Relaxed structures: PtS

In PtS, a fraction x of the Pt atoms was replaced by Pd. Every composition used one cell of 8 atoms with 4 of these sites, and the atoms and the lattice relaxed.

PtS (P42/mmc), relaxed in revTPSS (VASP):
{"group": "P4_2/mmc", "cell": {"a": 3.479, "c": 6.131}, "sites": [["Pt", "2c", 0, 0.5, 0], ["S", "2e", 0, 0, 0.25]]}

PdPtS2 (I4122), relaxed in revTPSS (VASP):
{"group": "I4_122", "cell": {"a": 4.918, "c": 12.33}, "sites": [["Pd", "4a", 0, 0, 0], ["Pt", "4b", 0, 0, 0.5], ["S", "8f", 0.2486, 0.75, 0.625]]}

PdS (P42/mmc), relaxed in revTPSS (VASP):
{"group": "P4_2/mmc", "cell": {"a": 3.481, "c": 6.187}, "sites": [["Pd", "2c", 0, 0.5, 0], ["S", "2e", 0, 0, 0.25]]}
